Relaxed structures: MnS2

A uniaxial stress strained MnS2 along [111]. Positive strain is tensile. The atoms and the rest of the lattice relaxed, so that the only stress is the imposed one.

MnS2 (Fd-3m), -0.75% uniaxial strain along [111], spin-polarized, relaxed in PBEsol (Quantum ESPRESSO):
{"group": "R-3m", "cell": {"a": 6.628, "c": 16.091}, "sites": [["Mn", "3b", 0, 0, 0.5], ["Mn", "9e", 0, 0.5, 0], ["S", "6c", 0, 0, 0.2535], ["S", "18h", 0.0101, 0.5051, 0.2512]]}

MnS2 (Fd-3m), +0.75% uniaxial strain along [111], spin-polarized, relaxed in PBEsol (Quantum ESPRESSO):
{"group": "R-3m", "cell": {"a": 6.601, "c": 16.334}, "sites": [["Mn", "3a", 0, 0, 0], ["Mn", "9d", 0, 0.5, 0.5], ["S", "6c", 0, 0, 0.2457], ["S", "18h", 0.0106, 0.5053, 0.7514]]}

MnS2 (Fd-3m), +1.5% uniaxial strain along [111], spin-polarized, relaxed in PBEsol (Quantum ESPRESSO):
{"group": "R-3m", "cell": {"a": 6.59, "c": 16.456}, "sites": [["Mn", "3b", 0, 0, 0.5], ["Mn", "9e", 0, 0.5, 0], ["S", "6c", 0, 0, 0.2547], ["S", "18h", 0.0109, 0.5055, 0.2515]]}

MnS2 (Fd-3m), +1.5% uniaxial strain along [111], other dimensions held, spin-polarized, relaxed in PBEsol (Quantum ESPRESSO):
{"group": "R-3m", "cell": {"a": 6.619, "c": 16.456}, "sites": [["Mn", "3b", 0, 0, 0.5], ["Mn", "9e", 0, 0.5, 0], ["S", "6c", 0, 0, 0.255], ["S", "18h", 0.0122, 0.5061, 0.2516]]}
